Relaxed structures: MgCu2Zn4

In MgCu2Zn4, every Mg atom was replaced by Ag or Cd. Each began in the structure of MgCu2Zn4, and the atoms and the lattice relaxed within its symmetry.

MgCu2Zn4 (I4/mmm), relaxed in vdW-DF2 (VASP):
{"group": "I4/mmm", "cell": {"a": 6.728, "c": 5.116}, "sites": [["Cu", "4d", 0, 0.5, 0.25], ["Mg", "2a", 0, 0, 0], ["Zn", "8h", 0.1972, 0.1972, 0.5]]}

AgCu2Zn4 (I4/mmm), unstable to distortion according to a learned potential, relaxed in PBEsol (our DFT code):
{"group": "I4/mmm", "cell": {"a": 6.248, "c": 4.932}, "sites": [["Ag", "2a", 0, 0, 0], ["Cu", "4d", 0, 0.5, 0.25], ["Zn", "8h", 0.2012, 0.2012, 0.5]]}

AgCu2Zn4 (I4/mmm), unstable to distortion according to a learned potential, relaxed in vdW-DF2 (VASP):
{"group": "I4/mmm", "cell": {"a": 6.643, "c": 5.242}, "sites": [["Ag", "2a", 0, 0, 0], ["Cu", "4d", 0, 0.5, 0.25], ["Zn", "8h", 0.2021, 0.2021, 0.5]]}

CdCu2Zn4 (I4/mmm), relaxed in PBEsol (our DFT code):
{"group": "I4/mmm", "cell": {"a": 6.378, "c": 4.906}, "sites": [["Cd", "2a", 0, 0, 0], ["Cu", "4d", 0, 0.5, 0.25], ["Zn", "8h", 0.1978, 0.1978, 0.5]]}

CdCu2Zn4 (I4/mmm), relaxed in vdW-DF2 (VASP):
{"group": "I4/mmm", "cell": {"a": 6.882, "c": 5.209}, "sites": [["Cd", "2a", 0, 0, 0], ["Cu", "4d", 0, 0.5, 0.25], ["Zn", "8h", 0.2, 0.2, 0.5]]}

AgCu2Zn4 (I4/mmm), held on the lattice of MgCu2Zn4, relaxed in r2SCAN (our DFT code):
{"group": "I4/mmm", "cell": {"a": 6.363, "c": 4.909}, "sites": [["Ag", "2a", 0, 0, 0], ["Cu", "4d", 0, 0.5, 0.25], ["Zn", "8h", 0.2005, 0.2005, 0.5]]}

AgCu2Zn4 (I4/mmm), held on the lattice of MgCu2Zn4, relaxed in PBEsol (our DFT code):
{"group": "I4/mmm", "cell": {"a": 6.34, "c": 4.889}, "sites": [["Ag", "2a", 0, 0, 0], ["Cu", "4d", 0, 0.5, 0.25], ["Zn", "8h", 0.2006, 0.2006, 0.5]]}

AgCu2Zn4 (I4/mmm), held on the lattice of MgCu2Zn4, relaxed in vdW-DF2 (VASP):
{"group": "I4/mmm", "cell": {"a": 6.728, "c": 5.117}, "sites": [["Ag", "2a", 0, 0, 0], ["Cu", "4d", 0, 0.5, 0.25], ["Zn", "8h", 0.2013, 0.2013, 0.5]]}
